Computed properties of Ca2MgV2O8 (R-3m)

Ca2MgV2O8 was derived from Ca3V2O8 (R-3m) by replacing 33.3% of the Ca by Mg in an ordered pattern.

HSE06: hybrid DFT (VASP), gave the structure
r2SCAN: meta-GGA DFT (VASP), relaxed for itself
SevenNet-l3i5: machine-learned potential, relaxed for itself

Computing times, on virtual CPUs of a shared Intel Xeon server
Method | k-points | One run
HSE06 (VASP) | 2×2×2 | 5.1 min on 4 CPUs
r2SCAN (VASP) | 6×6×6 | 4.4 min on 2 CPUs
revTPSS (VASP) | 6×6×6 | 20 min on 1 CPU
HLE17 (VASP) | 6×6×6 | 17 min on 1 CPU
MN12-SX (VASP) | 3×3×3 | 28 min on 16 CPUs
HSE06+BSE (VASP) | 5×5×5 | 11 min on 16 CPUs
SevenNet-l3i5 | n/a | under 1 s on 1 CPU
One run is the wall time to compute the 13-atom cell from scratch, at fixed geometry with those k-points, plus any analysis of its bands, orbitals and charges, which differs between methods. Semilocal runs correct the energies, forces and stresses of HSE06 (VASP) for a coarse k-mesh, and a single run's time leaves them out. The time of a method with +BSE in its name includes its semilocal bands and screening, but not the run whose gap it borrows.

A machine-learned potential finds that this structure, once disturbed, distorts and gains at least 49 meV per atom. Optical values are for the mean permittivity over polarisations, from direct transitions, broadened by 0.1 eV or more, and lack excitons, local fields and phonons. They have a k-mesh of their own (8×8×8), which can leave them a few per cent off. For HSE06 they come from its own bands, often on a coarser mesh. The onset of absorption is not the band gap. In tests on known crystals, it was typically 23% too low in PBEsol and 8% too low in r2SCAN, but 9% too high with the hybrid HSE06. In tests on transparent crystals, the index at 589 nm was typically 11% too high in PBEsol and 6% too high in r2SCAN, and 3 or 4% off with the hybrid HSE06. The HSE06 k-mesh is coarse, which can put its gap about 0.1 eV off.

The crystal is trigonal (R-3m). Its primitive cell in extended XYZ format, in Å:
13
Lattice="-5.5972 0 0 2.7986 -4.8473 0 2.7986 1.6158 5.9964" pbc="T T T"
O 0 0 5.522
O 0 -3.232 0.475
O 1.369 -0.79 1.652
O -1.369 -2.441 4.344
O 2.799 -3.267 1.652
O -2.799 0.035 4.344
O -1.369 -0.79 1.652
O 1.369 -2.441 4.344
Mg 0 0 0
Ca 0 0 3.366
Ca 0 -3.232 2.63
V -2.799 -1.616 1.153
V 2.799 -1.616 4.844

Ca has 4 O at 2.16 to 2.33 Å; Mg has 6 O at 2.29 Å; V has 4 O at 1.63 to 1.72 Å.

At 0 K, SevenNet-l3i5 finds it unstable, with imaginary vibration at the zone centre (down to 63i cm⁻¹).

Property | HSE06 | r2SCAN | SevenNet-l3i5
Band gap (eV) | 5.03 | 3.73 | n/a
Formation energy (eV/atom) | −2.767 | −2.918 | n/a
Volume per atom (Å³) | 12.51 | 12.52 | 13.08
Onset of strong absorption (10 per μm), in eV | 5.41 | 4.09 | n/a
Reflectance at 589 nm (%) | 10.6 | 13.7 | n/a
Refractive index at 589 nm | 1.97 | 2.17 | n/a

In HSE06 the gap is indirect; the valence edge is mainly O p; the conduction edge is mainly V d. Excitons were added by the Bethe-Salpeter equation (HSE06+BSE, in VASP), on PBEsol bands moved rigidly to the gap of HSE06. In tests, such excitons' binding energies lay up to 35% above those of published calculations. The ions are held still. In a polar crystal their screening weakens the real binding, at times severalfold if it is well under 1 eV. The equation's k-mesh and limited bands can put its refractive index 5% off, or 10% near the absorption edge. HSE06's gap is often 1 to 3 eV too narrow in a wide-gap crystal, and about 1 eV in a thin film, which puts the excitons too low by as much, and an index up to 15% too high. In HSE06+BSE, the lowest direct exciton's binding energy is 1.70 eV, the lowest bright exciton's energy is 3.64 eV, the onset of strong absorption is 3.78 eV and the mean refractive index at 589 nm is 2.07. The binding energy counts from the smallest direct gap, and that exciton is dark or weak.